Mn2Ni2PdCu (I4/mmm)

Mn2Ni2PdCu was modelled from Mn2Pd3Cu (P4/mmm) by replacing 66.7% of the Pd by Ni in an ordered pattern.

The geometry is from r2SCAN (VASP, 500 eV cutoff) under symmetry constraints. Single-point runs followed with N12 (VASP). Values from PBEsol (Quantum ESPRESSO) and the machine-learned potential MACE-MPA-0 follow a separate relaxation.

Computing times, on virtual CPUs of a shared Intel Xeon server
Method | k-points | One run
r2SCAN (VASP) | 7×7×7 | not given
r2SCAN (GPAW) | 7×7×7 | 1.8 h on 8 CPUs
PBEsol (Quantum ESPRESSO) | 7×7×7 | not given
N12 (VASP) | 7×7×7 | not given
MACE-MPA-0 | n/a | under 1 s on 1 CPU
PBEsol+DMFT (w2dynamics) | 8×8×8 | not given
One run is the wall time to compute the 12-atom cell from scratch, at fixed geometry with those k-points, plus any analysis of its bands, orbitals and charges, which differs between methods. DMFT's k-points and times are for primitive cells, which can have fewer atoms, and one run covers its bands and all the iterations of its loop.

r2SCAN tends to overstate a metal's moments. The formation energy's elemental references include antiferromagnetic fcc Mn. N12 is a nonseparable gradient functional of the Minnesota family, fitted to molecules and solids. The density of states is a broadened average over interpolated bands, and can be 20% or more from the value at the Fermi level itself. The spins were started parallel, and another order may lie lower.

Property | Method and value
Formation energy (eV/atom) | r2SCAN gives −0.225, PBEsol gives −0.005, MACE-MPA-0 gives −0.054
Spin moment per atom (μB) | r2SCAN gives 1.58, PBEsol gives 1.45, N12 gives 1.45
Volume per atom (Å³) | r2SCAN gives 12.78, PBEsol gives 12.27, MACE-MPA-0 gives 13.11
Bulk modulus (GPa) | MACE-MPA-0 gives 151
Density of states within 0.4 eV of E_F (states/eV per atom) | r2SCAN gives 0.40, PBEsol gives 0.62, N12 gives 0.60

It has no band gap in r2SCAN. Dynamical mean-field theory (PBEsol+DMFT in w2dynamics; U = 6 eV and J = 0.76 eV on Mn d; U = 8.5 eV and J = 0.93 eV on Ni d; U = 5.1 eV and J = 0.7 eV on Pd d) describes the paramagnet at 600 K. Such results depend on U and J. The paramagnet is a bad metal, in which d electrons of Mn scatter too strongly to form quasiparticles, so it has no mass enhancement. It has unscreened d moments of up to 3.8 μB.

At 0 K, MACE-MPA-0 finds no imaginary vibration in a supercell of 48 atoms. Its r2SCAN energy of mixing from Mn2Pd3Cu and Mn2Ni3Cu in the P4/mmm structure is +36 meV/atom.

Tetragonal, I4/mmm (No. 139), with a = 4.212 Å, c = 17.292 Å
Mn 8g (0, 1/2, 0.0837)
Cu 4d (0, 1/2, 1/4)
Ni 2a (0, 0, 0), 2b (0, 0, 1/2), 4e (0, 0, 0.3322)
Pd 4e (0, 0, 0.1697)